Tetragonal LuAg2O4 from first principles

LuAg2O4 was derived from ScCu2O4 (I41/a) by replacing Cu by Ag, then replacing Sc by Lu.

The geometry is from r2SCAN (VASP, 520 eV cutoff) under symmetry constraints. Values from the machine-learned potential SevenNet-0 follow a separate relaxation.

Computing times, on virtual CPUs of a shared Intel Xeon server
Method | k-points | One run
r2SCAN (VASP) | 8×8×8 | 3.3 min on 16 CPUs
TM (VASP) | 8×8×8 | 4.5 min on 8 CPUs
SevenNet-0 | n/a | under 1 s on 1 CPU
One run is the wall time to compute the 14-atom cell from scratch, at fixed geometry with those k-points, plus any analysis of its bands, orbitals and charges, which differs between methods.

The density of states is a broadened average over interpolated bands, and can be 20% or more from the value at the Fermi level itself. The k-mesh alone can make changes of about 3% in the density of states, so its trend here is hardly resolved.

The crystal is tetragonal (I41/a). Its primitive cell in extended XYZ format, in Å:
14
Lattice="4.99 0 4.1428 4.99 0 -4.1428 -4.99 4.1428 0" pbc="T T T"
O -0.57 1.988 0.667
O 3.065 0.084 1.404
O 6.915 1.404 -0.084
O 5.56 0.667 2.155
O 4.42 2.155 -0.667
O -1.925 4.059 -1.404
O 1.925 2.739 0.084
O 0.57 3.475 -2.155
Lu 2.495 2.071 -2.071
Lu 4.99 0 0
Ag 1.247 1.036 1.036
Ag 3.742 1.036 3.107
Ag 1.247 3.107 3.107
Ag 3.742 3.107 1.036

Property | Method and value
Formation energy (eV/atom) | r2SCAN gives −1.505, SevenNet-0 gives −1.372
Volume per atom (Å³) | r2SCAN gives 12.23, SevenNet-0 gives 12.30
Bulk modulus (GPa) | SevenNet-0 gives 119
Density of states within 0.4 eV of E_F (states/eV per atom) | r2SCAN gives 0.52

It has no band gap in r2SCAN, and the states at the Fermi level are mainly O p and Ag d.

At 0 K, SevenNet-0 finds no imaginary vibration at the zone centre.